Relaxed structures: YScIn6

In YScIn6, every In atom was replaced by Zn or Ga. Each began in the structure of YScIn6, and the atoms and the lattice relaxed within its symmetry.

YScIn6 (P4/mmm), relaxed in PBEsol (Quantum ESPRESSO):
{"group": "P4/mmm", "cell": {"a": 4.511, "c": 9.014}, "sites": [["In", "1c", 0.5, 0.5, 0], ["In", "1d", 0.5, 0.5, 0.5], ["In", "4i", 0, 0.5, 0.2571], ["Sc", "1b", 0, 0, 0.5], ["Y", "1a", 0, 0, 0]]}

YScIn6 (P4/mmm), relaxed in LDA (VASP):
{"group": "P4/mmm", "cell": {"a": 4.461, "c": 8.919}, "sites": [["In", "1c", 0.5, 0.5, 0], ["In", "1d", 0.5, 0.5, 0.5], ["In", "4i", 0, 0.5, 0.2574], ["Sc", "1b", 0, 0, 0.5], ["Y", "1a", 0, 0, 0]]}

YScIn6 (P4/mmm), relaxed in WC (SIESTA):
{"group": "P4/mmm", "cell": {"a": 4.527, "c": 9.048}, "sites": [["In", "1c", 0.5, 0.5, 0], ["In", "1d", 0.5, 0.5, 0.5], ["In", "4i", 0, 0.5, 0.257], ["Sc", "1b", 0, 0, 0.5], ["Y", "1a", 0, 0, 0]]}

YScZn6 (P4/mmm), unstable to distortion according to a learned potential, relaxed in PBEsol (Quantum ESPRESSO):
{"group": "P4/mmm", "cell": {"a": 4.11, "c": 8.105}, "sites": [["Sc", "1b", 0, 0, 0.5], ["Y", "1a", 0, 0, 0], ["Zn", "1c", 0.5, 0.5, 0], ["Zn", "1d", 0.5, 0.5, 0.5], ["Zn", "4i", 0, 0.5, 0.2622]]}

YScZn6 (P4/mmm), unstable to distortion according to a learned potential, relaxed in LDA (VASP):
{"group": "P4/mmm", "cell": {"a": 4.064, "c": 8.024}, "sites": [["Sc", "1b", 0, 0, 0.5], ["Y", "1a", 0, 0, 0], ["Zn", "1c", 0.5, 0.5, 0], ["Zn", "1d", 0.5, 0.5, 0.5], ["Zn", "4i", 0, 0.5, 0.2627]]}

YScZn6 (P4/mmm), unstable to distortion according to a learned potential, relaxed in WC (SIESTA):
{"group": "P4/mmm", "cell": {"a": 4.06, "c": 8.036}, "sites": [["Sc", "1b", 0, 0, 0.5], ["Y", "1a", 0, 0, 0], ["Zn", "1c", 0.5, 0.5, 0], ["Zn", "1d", 0.5, 0.5, 0.5], ["Zn", "4i", 0, 0.5, 0.2607]]}

YScGa6 (P4/mmm), relaxed in PBEsol (Quantum ESPRESSO):
{"group": "P4/mmm", "cell": {"a": 4.129, "c": 8.241}, "sites": [["Ga", "1c", 0.5, 0.5, 0], ["Ga", "1d", 0.5, 0.5, 0.5], ["Ga", "4i", 0, 0.5, 0.2594], ["Sc", "1b", 0, 0, 0.5], ["Y", "1a", 0, 0, 0]]}

YScGa6 (P4/mmm), relaxed in LDA (VASP):
{"group": "P4/mmm", "cell": {"a": 4.081, "c": 8.149}, "sites": [["Ga", "1c", 0.5, 0.5, 0], ["Ga", "1d", 0.5, 0.5, 0.5], ["Ga", "4i", 0, 0.5, 0.2598], ["Sc", "1b", 0, 0, 0.5], ["Y", "1a", 0, 0, 0]]}

YScGa6 (P4/mmm), relaxed in WC (SIESTA):
{"group": "P4/mmm", "cell": {"a": 4.155, "c": 8.295}, "sites": [["Ga", "1c", 0.5, 0.5, 0], ["Ga", "1d", 0.5, 0.5, 0.5], ["Ga", "4i", 0, 0.5, 0.2597], ["Sc", "1b", 0, 0, 0.5], ["Y", "1a", 0, 0, 0]]}
